Orthorhombic SrTaP2Cl from first principles

This crystal was built from PbTaP2Cl (Ima2; itself made from SrTaNO2 by substitution) by replacing Pb by Sr.

Structure relaxed by PBEsol in the program VASP. Relaxed separately: the machine-learned potential PET-OMAD-S.

Computing times, on virtual CPUs of a shared server
Method | k-points | One run
PBEsol (VASP) | 6×6×6 | 3.3 min on 2 CPUs
PET-OMAD-S | n/a | under 1 s on 1 CPU
One run is the wall time to compute the 10-atom cell from scratch, at fixed geometry with those k-points, plus any analysis of its bands, orbitals and charges, which differs between methods.

A machine-learned potential finds that this structure, once disturbed, distorts and gains at least 7 meV per atom. The density of states is a broadened average over interpolated bands, and can be 20% or more from the value at the Fermi level itself. The formation energy's elemental references include orthorhombic P.

Orthorhombic, Ima2 (No. 46), with a = 9.753 Å, b = 6.939 Å, c = 6.724 Å
P 4a (0, 0, 0.737), 4b (1/4, 0.222, 0.456)
Cl 4b (3/4, 0.179, 0.088)
Ta 4b (1/4, 0.474, 0.226)
Sr 4a (0, 0, 0.243)

Property | PBEsol | PET-OMAD-S
Formation energy (eV/atom) | −0.961 | −0.957
Volume per atom (Å³) | 22.75 | 22.68
Density of states at E_F (states/eV per atom) | 0.19 | n/a

It has no band gap in PBEsol, and the states at the Fermi level are mainly P p and Ta d.

At 0 K, PET-OMAD-S finds it unstable, with imaginary vibration at the zone centre (down to 32i cm⁻¹).